Relaxed structures: ScPt7

In ScPt7, every Sc atom was replaced by Zr or Hf. Each began in the structure of ScPt7, and the atoms and the lattice relaxed within its symmetry.

ScPt7 (Fm-3m), relaxed in SCAN (VASP):
{"group": "Fm-3m", "cell": {"a": 7.834}, "sites": [["Pt", "4b", 0, 0, 0.5], ["Pt", "24d", 0, 0.25, 0.25], ["Sc", "4a", 0, 0, 0]]}

ScPt7 (Fm-3m), relaxed in TM (VASP):
{"group": "Fm-3m", "cell": {"a": 7.886}, "sites": [["Pt", "4b", 0, 0, 0.5], ["Pt", "24d", 0, 0.25, 0.25], ["Sc", "4a", 0, 0, 0]]}

ScPt7 (Fm-3m), relaxed in HSE12+SOC (our DFT code):
{"group": "Fm-3m", "cell": {"a": 7.896}, "sites": [["Pt", "4b", 0, 0, 0.5], ["Pt", "24d", 0, 0.25, 0.25], ["Sc", "4a", 0, 0, 0]]}

ZrPt7 (Fm-3m), relaxed in LDA (VASP):
{"group": "Fm-3m", "cell": {"a": 7.885}, "sites": [["Pt", "4b", 0, 0, 0.5], ["Pt", "24d", 0, 0.25, 0.25], ["Zr", "4a", 0, 0, 0]]}

ZrPt7 (Fm-3m), relaxed in TM (VASP):
{"group": "Fm-3m", "cell": {"a": 7.928}, "sites": [["Pt", "4b", 0, 0, 0.5], ["Pt", "24d", 0, 0.25, 0.25], ["Zr", "4a", 0, 0, 0]]}

ZrPt7 (Fm-3m), relaxed in HSE12+SOC (our DFT code):
{"group": "Fm-3m", "cell": {"a": 7.935}, "sites": [["Pt", "4b", 0, 0, 0.5], ["Pt", "24d", 0, 0.25, 0.25], ["Zr", "4a", 0, 0, 0]]}

ZrPt7 (Fm-3m), relaxed in HSE06 (our DFT code):
{"group": "Fm-3m", "cell": {"a": 7.945}, "sites": [["Pt", "4b", 0, 0, 0.5], ["Pt", "24d", 0, 0.25, 0.25], ["Zr", "4a", 0, 0, 0]]}

HfPt7 (Fm-3m), relaxed in SCAN (VASP):
{"group": "Fm-3m", "cell": {"a": 7.858}, "sites": [["Hf", "4a", 0, 0, 0], ["Pt", "4b", 0, 0, 0.5], ["Pt", "24d", 0, 0.25, 0.25]]}

HfPt7 (Fm-3m), relaxed in TM (VASP):
{"group": "Fm-3m", "cell": {"a": 7.908}, "sites": [["Hf", "4a", 0, 0, 0], ["Pt", "4b", 0, 0, 0.5], ["Pt", "24d", 0, 0.25, 0.25]]}

HfPt7 (Fm-3m), relaxed in HSE12+SOC (our DFT code):
{"group": "Fm-3m", "cell": {"a": 7.926}, "sites": [["Hf", "4a", 0, 0, 0], ["Pt", "4b", 0, 0, 0.5], ["Pt", "24d", 0, 0.25, 0.25]]}

HfPt7 (Fm-3m), relaxed in HSE06 (our DFT code):
{"group": "Fm-3m", "cell": {"a": 7.936}, "sites": [["Hf", "4a", 0, 0, 0], ["Pt", "4b", 0, 0, 0.5], ["Pt", "24d", 0, 0.25, 0.25]]}
